YFeF6 (C2/m)

The starting structure is a calculated one from the Alexandria database (agm005796286).

We optimised the atoms and lattice with plane-wave PBEsol in our DFT code, keeping the symmetry. We then ran the hybrid HSE06 (VASP) and SCAN+rVV10 (VASP) on the result. For comparison we relaxed it with the machine-learned potential SevenNet-0.

Computing times, on virtual CPUs of a shared AMD EPYC server
Method | k-points | One run
PBEsol (our DFT code) | 6×6×5 | 41 s on 1 CPU
SCAN+rVV10 (VASP) | 6×6×5 | not given
HISS (our DFT code) | 3×3×3 | 49 s on 1 CPU
HSE06 (VASP) | 3×3×3 | not given
SevenNet-0 | n/a | under 1 s on 1 CPU
PBEsol+DMFT (w2dynamics) | 8×8×6 | not given
One run is the wall time to compute the 8-atom cell from scratch, at fixed geometry with those k-points, plus any analysis of its bands, orbitals and charges, which differs between methods. Semilocal runs correct the energies, forces and stresses of HISS (our DFT code) and HSE06 (VASP) for a coarse k-mesh, and a single run's time leaves them out. DMFT's k-points and times are for primitive cells, which can have fewer atoms, and one run covers its bands and all the iterations of its loop.

SCAN+rVV10 is the meta-GGA SCAN with nonlocal correlation for dispersion forces. SCAN+rVV10 typically makes a semiconductor's gap 0.8 eV too narrow. The HSE06 k-mesh is coarse, which can put its gap about 0.1 eV off. Bulk YFeF6 was computed with parallel spins. At its relaxed geometry under rVV10, the lower of two antiparallel starts ends within 15 meV per magnetic atom, so the true order is left open.

Property | Method and value
Band gap (eV) | PBEsol gives 1.45, HSE06 gives 5.02, SCAN+rVV10 gives 2.58
Formation energy (eV/atom) | PBEsol gives −3.037
Spin moment per atom (μB) | PBEsol gives 0.62, HSE06 gives 0.62, SCAN+rVV10 gives 0.63
Volume per atom (Å³) | PBEsol gives 14.05, SevenNet-0 gives 14.57
Highest TO phonon at Γ (cm⁻¹) | PBEsol gives 552, SevenNet-0 gives 535

In PBEsol the valence edge is mainly F p and Fe d; the conduction edge is mainly Fe d. The hybrid HISS in our DFT code disagrees on the band gap, giving 6.36 eV. Dynamical mean-field theory (PBEsol+DMFT in w2dynamics; U = 7.2 eV and J = 0.82 eV on Fe d; a static U of 12 eV on F p) describes the paramagnet at 600 K. Such results depend on U and J, and a gap is typically 0.6 eV off. The paramagnet is an insulator, whose states are 69% Fe d just below the gap and 98% just above. It has a gap of about 5.6 eV and unscreened d moments of up to 4.8 μB.

At 0 K, PBEsol finds almost no stiffness against one strain.

The crystal is monoclinic, C2/m (No. 12), with a = 5.288 Å, b = 8.444 Å, c = 5.155 Å, β = 102.4°. Its sites are F 4i (0.244, 0, 0.715), 8j (0.290, 0.151, 0.257); Fe 2d (0, 1/2, 1/2); Y 2a (0, 0, 0). Y has 6 F at 2.15 to 2.20 Å; Fe has 6 F at 1.93 to 1.96 Å.